Relaxed structures: La2O3

Biaxial strain was applied to La2O3 in the (11-20) plane. Positive strain is tensile. The atoms and the rest of the lattice relaxed, so that the only stress is the imposed one.

La2O3 (P-3m1), -1.5% biaxial strain in the (11-20) plane, relaxed in PBEsol (VASP):
{"group": "C2/m", "cell": {"a": 6.662, "b": 3.965, "c": 5.945, "beta": 90.0}, "sites": [["La", "4i", 0.17, 0.5, 0.7561], ["O", "2a", 0, 0, 0], ["O", "4i", 0.1683, 0.5, 0.3524]]}

La2O3 (P-3m1), -3% biaxial strain in the (11-20) plane, relaxed in PBEsol (VASP):
{"group": "C2/m", "cell": {"a": 6.56, "b": 4.029, "c": 5.855, "beta": 90.0}, "sites": [["La", "4i", 0.1731, 0.5, 0.7575], ["O", "2a", 0, 0, 0], ["O", "4i", 0.1703, 0.5, 0.3507]]}

La2O3 (P-3m1), -4.5% biaxial strain in the (11-20) plane, relaxed in PBEsol (VASP):
{"group": "C2/m", "cell": {"a": 6.459, "b": 4.096, "c": 5.764, "beta": 90.0}, "sites": [["La", "4i", 0.176, 0.5, 0.7587], ["O", "2a", 0, 0, 0], ["O", "4i", 0.1725, 0.5, 0.3487]]}

La2O3 (P-3m1), -4.5% biaxial strain in the (11-20) plane, other dimensions held, relaxed in PBEsol (VASP):
{"group": "C2/m", "cell": {"a": 6.459, "b": 3.905, "c": 5.764, "beta": 90.0}, "sites": [["La", "4i", 0.1705, 0.5, 0.7609], ["O", "2a", 0, 0, 0], ["O", "4i", 0.1704, 0.5, 0.3514]]}
